Relaxed structures: MgLa6Al

In MgLa6Al, every Al atom was replaced by Si, Zn, Ga or In. Each began in the structure of MgLa6Al, and the atoms and the lattice relaxed within its symmetry.

MgLa6In (P4/mmm), held on the lattice of MgLa6Al, relaxed in PBEsol:
{"group": "P4/mmm", "cell": {"a": 4.951, "c": 9.898}, "sites": [["In", "1a", 0, 0, 0], ["La", "1c", 0.5, 0.5, 0], ["La", "1d", 0.5, 0.5, 0.5], ["La", "4i", 0, 0.5, 0.2472], ["Mg", "1b", 0, 0, 0.5]]}
